Relaxed structures: LaNbO4

One point defect at a time was put into LaNbO4: O vacancy; Nb vacancy; Cu interstitial. The perfect cell has 24 atoms. Its lattice was held, and the atoms relaxed.

A neutral O vacancy in LaNbO4 (C2/c), 24-atom cell, relaxed in PBEsol (VASP):
23
Lattice="-2.684 2.684 5.7429 2.684 -2.684 5.7429 5.3679 5.3679 0" pbc="T T T"
O 1.338 0.889 1.915
O 3.97 4.511 1.862
Nb 2.649 0.02 2.911
Nb 2.709 5.307 2.98
O 1.753 -1.315 3.875
O 3.548 1.336 3.9
O 1.763 3.983 3.921
O 3.676 6.636 3.926
O 4.42 4.062 4.635
Nb 5.334 5.388 5.617
Nb 0.016 5.358 5.724
La 2.682 -2.666 5.752
La 2.717 2.665 5.777
O 1.318 -0.754 6.619
O 4.082 0.852 6.732
O 1.316 4.493 6.74
O 4.111 6.271 6.701
O 1.317 1.867 7.656
O 4.093 3.479 7.713
La 2.644 0.028 8.592
La 2.694 5.346 8.596
O 1.773 1.385 10.479
O 3.61 3.97 10.466
